Relaxed structures: Ti4RhCo

Films of Ti4RhCo were cut with (110) or (101) faces. Each has the bulk's composition, and bare surfaces. The in-plane lattice was held at the bulk's, and all atoms relaxed.

The (110) surface of Ti4RhCo (P4/mmm), 8.5 Å film, spin-polarized, relaxed in r2SCAN:
24
Lattice="9.6853 0 0 0 4.2856 0 0 0 19.3535" pbc="T T F"
Ti 1.399 0 6.52
Ti 8.286 0 6.52
Ti 3.365 2.143 6.477
Ti 6.32 2.143 6.477
Rh 4.843 0 6.571
Co 0 2.143 6.645
Co 0 0 8.57
Ti 3.247 0 8.581
Ti 6.438 0 8.581
Ti 1.505 2.143 8.586
Rh 4.843 2.143 8.603
Ti 8.181 2.143 8.586
Ti 1.505 0 10.768
Rh 4.843 0 10.751
Ti 8.181 0 10.768
Co 0 2.143 10.784
Ti 3.247 2.143 10.773
Ti 6.438 2.143 10.773
Co 0 0 12.708
Ti 1.399 2.143 12.834
Rh 4.843 2.143 12.783
Ti 8.286 2.143 12.834
Ti 3.365 0 12.876
Ti 6.32 0 12.876

The (110) surface of Ti4RhCo (P4/mmm), 8.5 Å film, spin-polarized, relaxed in PBEsol:
24
Lattice="9.573 0 0 0 4.2357 0 0 0 19.3535" pbc="T T F"
Ti 3.31 2.118 6.517
Ti 6.263 2.118 6.517
Ti 1.37 0 6.553
Rh 4.787 0 6.582
Ti 8.203 0 6.553
Co 0 2.118 6.739
Co 0 0 8.593
Ti 3.184 0 8.583
Ti 6.389 0 8.583
Ti 1.484 2.118 8.605
Rh 4.787 2.118 8.624
Ti 8.089 2.118 8.605
Ti 1.484 0 10.748
Rh 4.787 0 10.729
Ti 8.089 0 10.748
Co 0 2.118 10.761
Ti 3.184 2.118 10.77
Ti 6.389 2.118 10.77
Co 0 0 12.614
Ti 3.31 0 12.836
Ti 6.263 0 12.836
Ti 1.37 2.118 12.801
Rh 4.787 2.118 12.772
Ti 8.203 2.118 12.801

The (101) surface of Ti4RhCo (P4/mmm), 11.4 Å film, spin-polarized, relaxed in r2SCAN:
24
Lattice="10.1483 0 0 0 3.0304 0 0 0 23.5629" pbc="T T F"
Ti 6.107 0 6.54
Ti 0.717 1.515 6.562
Rh 4.369 1.515 7.455
Co 9.337 0 7.591
Ti 2.23 0 8.306
Ti 7.395 1.515 8.433
Ti 5.228 0 9.346
Ti 0.09 1.515 9.357
Co 8.337 0 10.341
Rh 3.227 1.515 10.306
Ti 1.314 0 11.332
Ti 6.475 1.515 11.332
Ti 4.31 0 12.231
Ti 9.297 1.515 12.23
Co 7.435 0 13.222
Rh 2.397 1.515 13.257
Ti 0.396 0 14.217
Ti 5.534 1.515 14.206
Ti 8.377 1.515 15.129
Ti 3.394 0 15.257
Co 6.435 0 15.972
Rh 1.255 1.515 16.108
Ti 9.666 0 17.023
Ti 4.907 1.515 17.001
